Relaxed structures: Sc4Bi3Se

The Se and Bi atoms of Sc4Bi3Se were arranged in different patterns on the sites that they share. All patterns used one cell of 16 atoms with 8 of these sites, and the atoms and the lattice relaxed.

Sc4Bi3Se (Pm-3m), Immm order with 50% unlike pairs, relaxed in PBEsol (VASP):
{"group": "Pm-3m", "cell": {"a": 5.83}, "sites": [["Bi", "3d", 0, 0, 0.5], ["Sc", "1a", 0, 0, 0], ["Sc", "3c", 0, 0.5, 0.5], ["Se", "1b", 0.5, 0.5, 0.5]]}

Sc4Bi3Se (Cmmm), Immm order with 42% unlike pairs, relaxed in r2SCAN (VASP):
{"group": "Cmmm", "cell": {"a": 8.343, "b": 11.773, "c": 4.158}, "sites": [["Bi", "2b", 0, 0.5, 0], ["Bi", "4f", 0.25, 0.25, 0.5], ["Sc", "4h", 0.2392, 0, 0.5], ["Sc", "4i", 0, 0.2438, 0], ["Se", "2a", 0, 0, 0]]}

Sc4Bi3Se (Cmmm), Immm order with 42% unlike pairs, relaxed in PBEsol (VASP):
{"group": "Cmmm", "cell": {"a": 8.248, "b": 11.627, "c": 4.101}, "sites": [["Bi", "2b", 0, 0.5, 0], ["Bi", "4f", 0.25, 0.25, 0.5], ["Sc", "4h", 0.2359, 0, 0.5], ["Sc", "4i", 0, 0.2421, 0], ["Se", "2a", 0, 0, 0]]}
